Relaxed structures: Y5Si3

A uniaxial stress strained Y5Si3 along [0001]. Positive strain is tensile. The atoms and the rest of the lattice relaxed, so that the only stress is the imposed one.

Y5Si3 (P63/mcm), -0.5% uniaxial strain along [0001], relaxed in r2SCAN (VASP):
{"group": "P6_3/mcm", "cell": {"a": 8.46, "c": 6.366}, "sites": [["Si", "6g", 0, 0.3934, 0.75], ["Y", "4d", "1/3", "2/3", 0], ["Y", "6g", 0, 0.2437, 0.25]]}

Y5Si3 (P63/mcm), -0.5% uniaxial strain along [0001], relaxed in PBEsol (VASP):
{"group": "P6_3/mcm", "cell": {"a": 8.38, "c": 6.254}, "sites": [["Si", "6g", 0, 0.3944, 0.75], ["Y", "4d", "1/3", "2/3", 0], ["Y", "6g", 0, 0.2437, 0.25]]}

Y5Si3 (P63/mcm), -1% uniaxial strain along [0001], relaxed in r2SCAN (VASP):
{"group": "P6_3/mcm", "cell": {"a": 8.467, "c": 6.334}, "sites": [["Si", "6g", 0, 0.3931, 0.75], ["Y", "4d", "1/3", "2/3", 0], ["Y", "6g", 0, 0.2438, 0.25]]}

Y5Si3 (P63/mcm), -1% uniaxial strain along [0001], relaxed in PBEsol (VASP):
{"group": "P6_3/mcm", "cell": {"a": 8.386, "c": 6.223}, "sites": [["Si", "6g", 0, 0.3941, 0.75], ["Y", "4d", "1/3", "2/3", 0], ["Y", "6g", 0, 0.2438, 0.25]]}

Y5Si3 (P63/mcm), -1.5% uniaxial strain along [0001], relaxed in r2SCAN (VASP):
{"group": "P6_3/mcm", "cell": {"a": 8.473, "c": 6.302}, "sites": [["Si", "6g", 0, 0.3928, 0.75], ["Y", "4d", "1/3", "2/3", 0], ["Y", "6g", 0, 0.2438, 0.25]]}

Y5Si3 (P63/mcm), -1.5% uniaxial strain along [0001], relaxed in PBEsol (VASP):
{"group": "P6_3/mcm", "cell": {"a": 8.393, "c": 6.192}, "sites": [["Si", "6g", 0, 0.3938, 0.75], ["Y", "4d", "1/3", "2/3", 0], ["Y", "6g", 0, 0.2439, 0.25]]}

Y5Si3 (P63/mcm), -1.5% uniaxial strain along [0001], other dimensions held, relaxed in r2SCAN (VASP):
{"group": "P6_3/mcm", "cell": {"a": 8.454, "c": 6.302}, "sites": [["Si", "6g", 0, 0.393, 0.75], ["Y", "4d", "1/3", "2/3", 0], ["Y", "6g", 0, 0.2437, 0.25]]}

Y5Si3 (P63/mcm), -1.5% uniaxial strain along [0001], other dimensions held, relaxed in PBEsol (VASP):
{"group": "P6_3/mcm", "cell": {"a": 8.373, "c": 6.192}, "sites": [["Si", "6g", 0, 0.3941, 0.75], ["Y", "4d", "1/3", "2/3", 0], ["Y", "6g", 0, 0.2437, 0.25]]}
